Relaxed structures: HfZrCrN3

Hydrostatic pressure was applied to HfZrCrN3. The atoms and the lattice relaxed at each pressure.

HfZrCrN3 (Imm2), at 2 GPa, relaxed in PBEsol (Quantum ESPRESSO) (doubtful):
{"group": "Imm2", "cell": {"a": 3.027, "b": 3.532, "c": 11.878}, "sites": [["Cr", "2a", 0, 0, 0.9996], ["Hf", "2a", 0, 0, 0.6493], ["N", "2a", 0, 0, 0.1686], ["N", "2a", 0, 0, 0.8301], ["N", "2b", 0, 0.5, 0.0016], ["Zr", "2a", 0, 0, 0.3508]]}

HfZrCrN3 (Imm2), at 4 GPa, relaxed in PBEsol (Quantum ESPRESSO) (doubtful):
{"group": "Imm2", "cell": {"a": 3.016, "b": 3.527, "c": 11.852}, "sites": [["Cr", "2a", 0, 0, 0.9996], ["Hf", "2a", 0, 0, 0.6493], ["N", "2a", 0, 0, 0.1686], ["N", "2a", 0, 0, 0.8301], ["N", "2b", 0, 0.5, 0.0016], ["Zr", "2a", 0, 0, 0.3509]]}

HfZrCrN3 (Imm2), at 6 GPa, relaxed in PBEsol (Quantum ESPRESSO) (doubtful):
{"group": "Imm2", "cell": {"a": 3.006, "b": 3.523, "c": 11.826}, "sites": [["Cr", "2a", 0, 0, 0.9996], ["Hf", "2a", 0, 0, 0.6492], ["N", "2a", 0, 0, 0.1685], ["N", "2a", 0, 0, 0.8302], ["N", "2b", 0, 0.5, 0.0016], ["Zr", "2a", 0, 0, 0.3509]]}

HfZrCrN3 (Imm2), at 8 GPa, relaxed in PBEsol (Quantum ESPRESSO) (doubtful):
{"group": "Imm2", "cell": {"a": 2.996, "b": 3.518, "c": 11.801}, "sites": [["Cr", "2a", 0, 0, 0.9995], ["Hf", "2a", 0, 0, 0.6492], ["N", "2a", 0, 0, 0.1685], ["N", "2a", 0, 0, 0.8302], ["N", "2b", 0, 0.5, 0.0016], ["Zr", "2a", 0, 0, 0.3509]]}
